Trigonal SrMgZn2Ge2 from first principles

The starting structure is a calculated one from the Alexandria database (agm004751653).

How was it computed?
We optimised the atoms and lattice with plane-wave r2SCAN in our DFT code, keeping the symmetry. For comparison we relaxed it with PBEsol (our DFT code).

Computing times, on virtual CPUs of a shared AMD EPYC server
Method | k-points | One run
r2SCAN (our DFT code) | 9×9×5 | 41 s on 1 CPU
PBEsol (our DFT code) | 9×9×5 | 26 s on 1 CPU
MS0 (VASP) | 9×9×5 | not given
SCAN (VASP) | 9×9×5 | not given
HSE06 (our DFT code) | 7×7×4 | 56 s on 2 CPUs
One run is the wall time to compute the 6-atom cell from scratch, at fixed geometry with those k-points, plus any analysis of its bands, orbitals and charges, which differs between methods.

The plasma energy is the unscreened one, from the bands' slopes on the Fermi surface, which was sampled on a fine grid of its own, and not on the k-mesh. It is not the plasmon's energy, which is shifted by transitions between bands. Among metals that have been measured, Drude fits to optical data mostly come within 10% of such values for simple and noble metals. They are up to about 40% lower for transition metals and their compounds, and lower still for strongly correlated ones. The mean over directions is a root mean square, and can be far from the value in any one direction: here the values in the basal plane and along c differ by a factor of up to 1.8. The product ρλ of resistivity and mean free path follows from the Fermi surface alone, which was sampled on a fine grid of its own, and not on the k-mesh. It assumes one mean free path λ for all electrons, and gives neither ρ nor λ by itself. The smaller it is, the less resistivity a thin film's or wire's surfaces add. As a guide to real films it is rough: among metals that have been measured, fits to resistivity against thickness match it for some, and are larger for most, at times tenfold. The mean over directions is a harmonic one, and can be far from the value in any one direction: here the values in the basal plane and along c differ by a factor of up to 3.0.

Where are the atoms?
data_SrMgZn2Ge2
_symmetry_space_group_name_H-M 'P-3m1'
_symmetry_Int_Tables_number 164
_cell_length_a 4.269
_cell_length_b 4.269
_cell_length_c 7.906
_cell_angle_alpha 90
_cell_angle_beta 90
_cell_angle_gamma 120
loop_
_atom_site_label
_atom_site_fract_x
_atom_site_fract_y
_atom_site_fract_z
Mg1 0 0 0.5
Zn1 0.3333 0.6667 0.312
Ge1 0.6667 0.3333 0.2679
Sr1 0 0 0

What is known of its stability?
At 0 K, PBEsol finds an imaginary vibration in a supercell of 192 atoms, which may only come from too few k-points, though PBEsol in the program VASP finds no imaginary vibration at the zone centre.

What does the calculation predict?
Property | Method and value
Formation energy (eV/atom) | r2SCAN gives −0.384, PBEsol gives −0.355
Volume per atom (Å³) | r2SCAN gives 20.80, PBEsol gives 20.16
Drude plasma energy (mean over directions), in eV | r2SCAN gives 1.76, PBEsol gives 3.33
Resistivity times mean free path, ρλ (mean over directions), in 10⁻¹⁶ Ω m² | r2SCAN gives 78.9, PBEsol gives 28.3

It has no band gap in r2SCAN. It has none in HSE06 either.